Relaxed structures: Na2IrO3

One point defect at a time was put into Na2IrO3: O vacancy (site 2 of 2); Na vacancy (site 3 of 3); Ir vacancy. The perfect cell has 36 atoms. Its lattice was held, and the atoms relaxed.

A neutral O vacancy (site 2 of 2) in Na2IrO3 (C2/m), 36-atom cell, spin-polarized, relaxed in PBEsol:
35
Lattice="0.8745 -4.7183 5.2369 0.8745 4.7183 5.2369 -7.3224 0 5.2367" pbc="T T T"
O -0.114 -2.875 4.213
O -5.33 0 4.151
O -0.114 2.875 4.213
Ir -1.843 -3.113 5.246
Ir 0.859 -1.389 5.216
Na -1.896 0 5.188
Ir 0.859 1.389 5.216
Ir -1.843 3.113 5.246
O -3.577 -2.967 6.299
O -0.854 -1.656 6.273
O -3.885 0 6.295
O -0.854 1.656 6.273
O -3.577 2.967 6.299
Na -0.057 -3.141 7.774
Na -0.057 3.141 7.774
Na -5.506 -3.165 7.879
Na -2.799 -1.489 7.852
Na -5.538 0 7.871
Na -0.057 0 7.883
Na -2.799 1.489 7.852
Na -5.506 3.165 7.879
O -2.005 -2.964 9.401
O -4.73 -1.681 9.43
O -1.656 0 9.431
O -4.73 1.681 9.43
O -2.005 2.964 9.401
Ir -3.745 -3.134 10.469
Na -3.674 0 10.503
Na 1.74 0 10.457
Ir -3.745 3.134 10.469
O -5.429 -2.994 11.538
O -5.429 2.994 11.538
O -5.68 0 11.649
O -0.243 0 11.557
Na -1.918 0 13.083

A neutral Na vacancy (site 3 of 3) in Na2IrO3 (C2/m), 36-atom cell, spin-polarized, relaxed in PBEsol:
35
Lattice="0.8745 -4.7183 5.2369 0.8745 4.7183 5.2369 -7.3224 0 5.2367" pbc="T T T"
Na -0.922 -1.515 2.614
Na -0.86 1.533 2.596
O 0.144 0.004 4.14
O -0.128 -2.98 4.176
O -5.272 0.032 4.227
O -0.165 2.978 4.201
Ir -1.858 -3.141 5.237
Ir -4.596 -1.571 5.243
Na -1.858 0.004 5.237
Ir -4.593 1.593 5.263
O -3.587 -2.98 6.298
O -0.845 -1.745 6.295
O -3.86 0.004 6.334
O -0.848 1.741 6.291
O -3.55 2.978 6.272
Na -2.852 4.652 7.838
Na -2.793 -1.515 7.86
Na 0.011 -0.066 7.873
Na -5.519 0.104 7.855
Na -2.855 1.533 7.877
O -1.993 -2.977 9.42
O -4.726 -1.753 9.397
O -1.704 0.003 9.393
O -4.726 1.766 9.446
O -1.996 2.973 9.415
Ir -6.445 1.593 10.447
Ir -6.442 -1.571 10.467
Ir -0.983 -1.568 10.474
Na -3.731 -0.025 10.518
O -5.437 -2.952 11.501
O -5.766 0.032 11.483
O -0.263 0.003 11.554
O -5.438 2.965 11.551
Na -4.644 1.402 13.092
Na -5.557 -0.025 15.666
